Crystal record: ZnNiGaAl (P4mm)

ZnNiGaAl was modelled from PdNiGaAl (P4mm) by replacing Pd by Zn.

Structure relaxed by r2SCAN in our DFT code. Relaxed separately: the hybrid HSE06 (our DFT code).

Computing times, on virtual CPUs of a shared AMD EPYC server
Method | k-points | One run
r2SCAN (our DFT code) | 13×13×7 | 50 s on 1 CPU
SCAN (VASP) | 13×13×7 | not given
MS0 (VASP) | 13×13×7 | not given
HSE06 (our DFT code) | 11×11×6 | 42 s on 4 CPUs
One run is the wall time to compute the 4-atom cell from scratch, at fixed geometry with those k-points, plus any analysis of its bands, orbitals and charges, which differs between methods.

The cell's proportions changed by 25% as it relaxed. A machine-learned potential finds that this structure, once disturbed, distorts and gains at least 8 meV per atom. The properties listed below are for a state with no moment on Ni. The plasma energy is the unscreened one, from the bands' slopes on the Fermi surface, which was sampled on a fine grid of its own, and not on the k-mesh. It is not the plasmon's energy, which is shifted by transitions between bands. Among metals that have been measured, Drude fits to optical data mostly come within 10% of such values for simple and noble metals. They are up to about 40% lower for transition metals and their compounds, and lower still for strongly correlated ones. The mean over directions is a root mean square. The product ρλ of resistivity and mean free path follows from the Fermi surface alone, which was sampled on a fine grid of its own, and not on the k-mesh. It assumes one mean free path λ for all electrons, and gives neither ρ nor λ by itself. The smaller it is, the less resistivity a thin film's or wire's surfaces add. As a guide to real films it is rough: among metals that have been measured, fits to resistivity against thickness match it for some, and are larger for most, at times tenfold. The mean over directions is a harmonic one, and can be far from the value in any one direction: here the values in the basal plane and along c differ by a factor of up to 1.8. HSE06 tends to make a metal's bands too wide and its moments too large, so a GGA is often nearer to measurement.

The crystal is tetragonal (P4mm). Its primitive cell in extended XYZ format, in Å:
4
Lattice="3.1962 0 0 0 3.1962 0 0 0 5.2716" pbc="T T T"
Al 1.598 1.598 1.224
Ni 0 0 0.026
Ga 1.598 1.598 3.988
Zn 0 0 2.625

Property | r2SCAN | HSE06
Formation energy (eV/atom) | −0.167 | −0.204
Volume per atom (Å³) | 13.46 | 13.69
Drude plasma energy (mean over directions), in eV | 6.63 | n/a
Resistivity times mean free path, ρλ (mean over directions), in 10⁻¹⁶ Ω m² | 10.0 | n/a

It has no band gap in r2SCAN. It has none in HSE06 either. The machine-learned potential SevenNet-l3i5 has no result, as it relaxes the crystal to another structure.

At 0 K, PBEsol in our DFT code finds almost no stiffness against one strain.